Computed properties of CoPtNi2 (Pmm2)

CoPtNi2 was built from FePtNi2 (Pmm2; itself made from Ni by substitution) by replacing Fe by Co.

Method
GPAW relaxed the cell in PBEsol, with GPAW's PBE PAW data sets, plane waves to 650 eV, Gaussian smearing of 0.1 eV. A copy was also relaxed with the machine-learned potential SevenNet-0.

Computing times, on virtual CPUs of a shared server
Method | k-points | One run
PBEsol (GPAW) | 14×9×8 | 3.1 min on 8 CPUs
SevenNet-0 | n/a | under 1 s on 1 CPU
One run is the wall time to compute the 4-atom cell from scratch, at fixed geometry with those k-points, plus any analysis of its bands, orbitals and charges, which differs between methods.

The density of states is a broadened average over interpolated bands, and can be 20% or more from the value at the Fermi level itself. The Fermi velocity is from interpolated bands, which at times puts it 10 to 20% too low. The spins were started parallel, and another order may lie lower.

Properties
Property | PBEsol | SevenNet-0
Formation energy (eV/atom) | −0.005 | −0.027
Spin moment per atom (μB) | 0.88 | n/a
Volume per atom (Å³) | 11.83 | 12.16
Bulk modulus (GPa) | n/a | 226
Density of states at E_F (states/eV per atom) | 1.33 | n/a
Mean Fermi velocity (10⁵ m/s) | 2.2 | n/a

It has no band gap in PBEsol, and the states at the Fermi level are mainly Ni d and Co d.

Stability
At 0 K, SevenNet-0 finds no imaginary vibration in a supercell of 64 atoms.

Structure
The crystal is orthorhombic (Pmm2). Its primitive cell in POSCAR format:
CoPtNi2
1.0
2.6122 0 0
0 4.1234 0
0 0 4.3915
Co Ni Pt
1 2 1
Direct
0 0 0.8222
0.5 0.5 0.6666
0.5 0 0.3445
0 0.5 0.1666